Relaxed structures: Sn4Ge3Si5

Biaxial strain was applied to Sn4Ge3Si5 in the (100) plane. Positive strain is tensile. Indices refer to the conventional cell of the ordered crystal (Cm). The atoms and the rest of the lattice relaxed, so that the only stress is the imposed one.

Sn4Ge3Si5 (Cm), relaxed in MS2 (GPAW):
{"group": "Cm", "cell": {"a": 10.162, "b": 4.13, "c": 16.053, "beta": 108.42}, "sites": [["Ge", "2a", 0.0012, 0.5, 0.3282], ["Ge", "2a", 0.0588, 0, 0.1249], ["Ge", "2a", 0.4414, 0.5, 0.8883], ["Si", "2a", 0.0117, 0.5, 0.6654], ["Si", "2a", 0.1024, 0.5, 0.2105], ["Si", "2a", 0.1362, 0, 0.6654], ["Si", "2a", 0.2197, 0.5, 0.4458], ["Si", "2a", 0.3407, 0.5, 0.0061], ["Sn", "2a", 0.192, 0, 0.0064], ["Sn", "2a", 0.2643, 0, 0.5457], ["Sn", "2a", 0.3477, 0.5, 0.3283], ["Sn", "2a", 0.3838, 0, 0.7851]]}

Sn4Ge3Si5 (Cm), +1% biaxial strain in the (100) plane, relaxed in PBEsol (VASP):
{"group": "Cm", "cell": {"a": 10.071, "b": 4.176, "c": 16.102, "beta": 107.68}, "sites": [["Ge", "2a", 0.0525, 0, 0.1122], ["Ge", "2a", 0.1733, 0, 0.6722], ["Ge", "2a", 0.4337, 0.5, 0.8741], ["Si", "2a", 0.2739, 0, 0.5536], ["Si", "2a", 0.3354, 0.5, 0.9943], ["Si", "2a", 0.3464, 0.5, 0.3344], ["Si", "2a", 0.391, 0, 0.79], ["Si", "2a", 0.4709, 0, 0.3353], ["Sn", "2a", 0.019, 0.5, 0.6712], ["Sn", "2a", 0.0994, 0.5, 0.2147], ["Sn", "2a", 0.1863, 0, 0.9927], ["Sn", "2a", 0.2181, 0.5, 0.4551]]}

Sn4Ge3Si5 (Cm), +2% biaxial strain in the (100) plane, relaxed in PBEsol (VASP):
{"group": "Cm", "cell": {"a": 9.988, "b": 4.217, "c": 16.168, "beta": 106.87}, "sites": [["Ge", "2a", 0.0517, 0, 0.1129], ["Ge", "2a", 0.1737, 0, 0.6725], ["Ge", "2a", 0.434, 0.5, 0.8738], ["Si", "2a", 0.2742, 0, 0.5528], ["Si", "2a", 0.3356, 0.5, 0.9949], ["Si", "2a", 0.3467, 0.5, 0.3341], ["Si", "2a", 0.3906, 0, 0.7905], ["Si", "2a", 0.4708, 0, 0.3357], ["Sn", "2a", 0.0189, 0.5, 0.6705], ["Sn", "2a", 0.1001, 0.5, 0.2145], ["Sn", "2a", 0.1863, 0, 0.9925], ["Sn", "2a", 0.2175, 0.5, 0.4554]]}

Sn4Ge3Si5 (Cm), +3% biaxial strain in the (100) plane, relaxed in PBEsol (VASP):
{"group": "Cm", "cell": {"a": 9.913, "b": 4.259, "c": 16.238, "beta": 106.1}, "sites": [["Ge", "2a", 0.051, 0, 0.1135], ["Ge", "2a", 0.1739, 0, 0.6727], ["Ge", "2a", 0.4343, 0.5, 0.8734], ["Si", "2a", 0.2747, 0, 0.5523], ["Si", "2a", 0.3358, 0.5, 0.9953], ["Si", "2a", 0.3468, 0.5, 0.3338], ["Si", "2a", 0.3899, 0, 0.7906], ["Si", "2a", 0.4707, 0, 0.3362], ["Sn", "2a", 0.0189, 0.5, 0.67], ["Sn", "2a", 0.1006, 0.5, 0.2141], ["Sn", "2a", 0.1863, 0, 0.9922], ["Sn", "2a", 0.2171, 0.5, 0.4559]]}

Sn4Ge3Si5 (Cm), +3% biaxial strain in the (100) plane, relaxed in MS2 (GPAW):
{"group": "Cm", "cell": {"a": 9.98, "b": 4.254, "c": 16.245, "beta": 106.13}, "sites": [["Ge", "2a", 0.0506, 0, 0.1128], ["Ge", "2a", 0.1736, 0, 0.6731], ["Ge", "2a", 0.4348, 0.5, 0.8743], ["Si", "2a", 0.2754, 0, 0.5531], ["Si", "2a", 0.3349, 0.5, 0.9953], ["Si", "2a", 0.3459, 0.5, 0.3336], ["Si", "2a", 0.3901, 0, 0.7902], ["Si", "2a", 0.4718, 0, 0.3358], ["Sn", "2a", 0.0194, 0.5, 0.6701], ["Sn", "2a", 0.1009, 0.5, 0.2137], ["Sn", "2a", 0.1854, 0, 0.9923], ["Sn", "2a", 0.217, 0.5, 0.4558]]}

Sn4Ge3Si5 (Cm), +3% biaxial strain in the (100) plane, other dimensions held, relaxed in PBEsol (VASP):
{"group": "Cm", "cell": {"a": 10.182, "b": 4.259, "c": 16.351, "beta": 107.18}, "sites": [["Ge", "2a", 0.0516, 0, 0.1121], ["Ge", "2a", 0.1733, 0, 0.6724], ["Ge", "2a", 0.4341, 0.5, 0.8743], ["Si", "2a", 0.2741, 0, 0.5537], ["Si", "2a", 0.3356, 0.5, 0.9945], ["Si", "2a", 0.3463, 0.5, 0.3343], ["Si", "2a", 0.3901, 0, 0.7897], ["Si", "2a", 0.4718, 0, 0.3356], ["Sn", "2a", 0.0185, 0.5, 0.6708], ["Sn", "2a", 0.1002, 0.5, 0.2146], ["Sn", "2a", 0.1862, 0, 0.9925], ["Sn", "2a", 0.2182, 0.5, 0.4554]]}
